Crystal record: Cd2GaTaBi4 (Pmm2)

This crystal was modelled from Cd2GaTaAs4 (Pmm2; itself made from CdSnAs2 by substitution) by replacing As by Bi.

Our DFT code relaxed the cell in PBEsol, with our DFT code's soft PAW datasets, plane waves to 420 eV, Gaussian smearing of 0.02 eV. A copy was also relaxed with the machine-learned potential PET-OMat-S, r2SCAN (our DFT code) and LDA (VASP).

Computing times, on virtual CPUs of a shared Intel Xeon (Granite Rapids) server
Method | k-points | One run
PBEsol (our DFT code) | 6×3×4 | 2.6 min on 1 CPU
LDA (VASP) | 6×3×4 | not given
r2SCAN (our DFT code) | 6×3×4 | 94 s on 1 CPU
PBE0 (VASP) | 3×2×2 | not given
PET-OMat-S | n/a | under 1 s on 1 CPU
One run is the wall time to compute the 8-atom cell from scratch, at fixed geometry with those k-points, plus any analysis of its bands, orbitals and charges, which differs between methods.

The crystal is orthorhombic, Pmm2 (No. 25), with a = 4.508 Å, b = 9.238 Å, c = 6.617 Å. Its sites are Ga 1d (1/2, 1/2, 0.493); Bi 2h (1/2, 0.249, 0.729), 1a (0, 0, 0.269), 1b (0, 1/2, 0.263); Cd 2g (0, 0.255, 0.004); Ta 1c (1/2, 0, 0.508).

Property | Method and value
Formation energy (eV/atom) | PBEsol gives 0.466, PET-OMat-S gives 0.405, r2SCAN gives 0.359, LDA gives 0.469
Volume per atom (Å³) | PBEsol gives 34.45, PET-OMat-S gives 36.77, r2SCAN gives 35.18, LDA gives 33.36
Bulk modulus (GPa) | PET-OMat-S gives 33, r2SCAN gives 40
Highest TO phonon at Γ (cm⁻¹) | PBEsol gives 181, PET-OMat-S gives 164, r2SCAN gives 179

It has no band gap in PBEsol.

At 0 K, PBEsol finds a vibration that is very soft or unstable, though PBEsol in the program VASP finds no imaginary vibration at the zone centre. In PBEsol it is unstable against its elements.